Computed properties of SrSe3 (Pc)

This crystal was modelled from BaSe3 (Pc) by replacing Ba by Sr.

Method
We optimised the atoms and lattice with plane-wave PBEsol in our DFT code, keeping the symmetry. For comparison we relaxed it with the hybrid HSE06 (our DFT code) and the hybrid r2SCANh+SOC (our DFT code).

Computing times, on virtual CPUs of a shared AMD EPYC server
Method | k-points | One run
PBEsol (our DFT code) | 7×4×5 | 84 s on 1 CPU
r2SCAN (our DFT code) | 7×4×5 | 88 s on 1 CPU
MS-PBEl (VASP) | 7×4×5 | not given
HSE06 (our DFT code) | 4×2×3 | 2.9 min on 1 CPU
r2SCANh+SOC (our DFT code) | 4×2×3 | 2.5 min on 16 CPUs
One run is the wall time to compute the 8-atom cell from scratch, at fixed geometry with those k-points, plus any analysis of its bands, orbitals and charges, which differs between methods. Semilocal runs correct the energies, forces and stresses of HSE06 (our DFT code) and r2SCANh+SOC (our DFT code) for a coarse k-mesh, and a single run's time leaves them out.

r2SCANh is a global hybrid on r2SCAN. The HSE06 k-mesh is coarse, which can put its gap about 0.1 eV off.

Properties
Property | PBEsol | HSE06 | r2SCANh+SOC
Band gap (eV) | 0.30 | 1.46 | 1.34
Formation energy (eV/atom) | −0.987 | −1.087 | n/a
Volume per atom (Å³) | 27.33 | 29.21 | 29.06
Bulk modulus (GPa) | 34 | n/a | n/a
Harmonic-mean electron mass (m_e) | 0.136 | n/a | n/a
Harmonic-mean hole mass (m_e) | 0.13 | 0.56 | n/a

In PBEsol the gap is indirect; the valence edge is mainly Se p; the conduction edge is mainly Se p.

Stability
At 0 K, PBEsol finds no imaginary vibration at the zone centre.

Structure
The crystal is monoclinic (Pc). Its primitive cell in JSON:
{"lattice_angstrom": [[5.1173, 0.0, 0.0912], [0.0, 7.3595, 0.0], [-4.7538, 0.0, 5.7204]], "species": ["Se", "Se", "Se", "Se", "Se", "Se", "Sr", "Sr"], "fractional": [[0.0047, 0.2027, 0.5395], [0.0047, 0.7973, 0.0395], [0.4273, 0.0996, 0.5054], [0.4273, 0.9004, 0.0054], [0.7037, 0.4067, 0.22], [0.7037, 0.5933, 0.72], [0.0087, 0.2397, 0.0005], [0.0087, 0.7603, 0.5005]]}